Relaxed structures: In2Ge

Films of In2Ge with (110) faces were cut to different thicknesses. Each has the bulk's composition, and bare surfaces. The in-plane lattice was held at the bulk's, and all atoms relaxed.

In2Ge (Fm-3m), relaxed in PBEsol (VASP):
{"group": "Fm-3m", "cell": {"a": 6.774}, "sites": [["Ge", "4a", 0, 0, 0], ["In", "8c", 0.25, 0.25, 0.25]]}

The (110) surface of In2Ge (Fm-3m), 4.8 Å film, relaxed in r2SCAN (VASP) (doubtful):
6
Lattice="4.8284 0 0 0 6.8284 0 0 0 15.3865" pbc="T T F"
In 0 1.746 6.34
In 0 5.082 6.34
Ge 2.414 3.414 6.756
Ge 0 0 8.63
In 2.414 1.668 9.047
In 2.414 5.16 9.047

The (110) surface of In2Ge (Fm-3m), 4.8 Å film, relaxed in PBEsol (VASP):
6
Lattice="4.7901 0 0 0 6.7742 0 0 0 15.3865" pbc="T T F"
In 0 1.715 6.462
In 0 5.059 6.462
Ge 2.395 3.387 6.572
Ge 0 0 8.815
In 2.395 1.672 8.924
In 2.395 5.102 8.924

The (110) surface of In2Ge (Fm-3m), 7.2 Å film, relaxed in r2SCAN (VASP):
9
Lattice="4.8284 0 0 0 6.8284 0 0 0 17.7731" pbc="T T F"
In 0 1.679 6.391
In 0 5.149 6.391
Ge 2.414 3.414 6.6
Ge 0 0 8.887
In 2.414 1.745 8.887
In 2.414 5.084 8.887
Ge 2.414 3.414 11.173
In 0 1.679 11.382
In 0 5.149 11.382

The (110) surface of In2Ge (Fm-3m), 7.2 Å film, relaxed in PBEsol (VASP):
9
Lattice="4.7901 0 0 0 6.7742 0 0 0 17.7731" pbc="T T F"
In 0 1.692 6.5
Ge 2.395 3.387 6.512
In 0 5.082 6.5
Ge 0 0 8.887
In 2.395 1.773 8.887
In 2.395 5.001 8.887
In 0 1.692 11.273
Ge 2.395 3.387 11.261
In 0 5.082 11.273

The (110) surface of In2Ge (Fm-3m), 9.5 Å film, relaxed in r2SCAN (VASP):
12
Lattice="4.8284 0 0 0 6.8284 0 0 0 20.1596" pbc="T T F"
In 0 1.621 6.352
In 0 5.208 6.352
Ge 2.414 3.414 6.466
In 2.414 1.749 8.785
In 2.414 5.079 8.785
Ge 0 0 9.025
Ge 2.414 3.414 11.134
In 0 1.665 11.375
In 0 5.164 11.375
Ge 0 0 13.694
In 2.414 1.794 13.807
In 2.414 5.035 13.807

The (110) surface of In2Ge (Fm-3m), 9.5 Å film, relaxed in PBEsol (VASP):
12
Lattice="4.7901 0 0 0 6.7742 0 0 0 20.1596" pbc="T T F"
In 0 1.62 6.442
Ge 2.395 3.387 6.392
In 0 5.154 6.442
In 2.395 1.736 8.759
In 2.395 5.038 8.759
Ge 0 0 9.058
Ge 2.395 3.387 11.102
In 0 1.651 11.401
In 0 5.123 11.401
In 2.395 1.767 13.717
In 2.395 5.007 13.717
Ge 0 0 13.768

The (110) surface of In2Ge (Fm-3m), 11.9 Å film, relaxed in r2SCAN (VASP):
15
Lattice="4.8284 0 0 0 6.8284 0 0 0 22.5461" pbc="T T F"
In 0 1.632 6.351
In 0 5.196 6.351
Ge 2.414 3.414 6.606
In 2.414 1.716 8.858
In 2.414 5.113 8.858
Ge 0 0 8.974
In 0 1.711 11.273
Ge 2.414 3.414 11.273
In 0 5.117 11.273
Ge 0 0 13.572
In 2.414 1.716 13.689
In 2.414 5.113 13.689
Ge 2.414 3.414 15.94
In 0 1.632 16.195
In 0 5.196 16.195

The (110) surface of In2Ge (Fm-3m), 11.9 Å film, relaxed in PBEsol (VASP):
15
Lattice="4.7901 0 0 0 6.7742 0 0 0 22.5461" pbc="T T F"
In 0 1.639 6.461
In 0 5.135 6.461
Ge 2.395 3.387 6.605
In 2.395 1.701 8.88
In 2.395 5.074 8.88
Ge 0 0 8.983
In 0 1.699 11.273
Ge 2.395 3.387 11.273
In 0 5.075 11.273
Ge 0 0 13.563
In 2.395 1.701 13.666
In 2.395 5.074 13.666
Ge 2.395 3.387 15.941
In 0 1.639 16.085
In 0 5.135 16.085
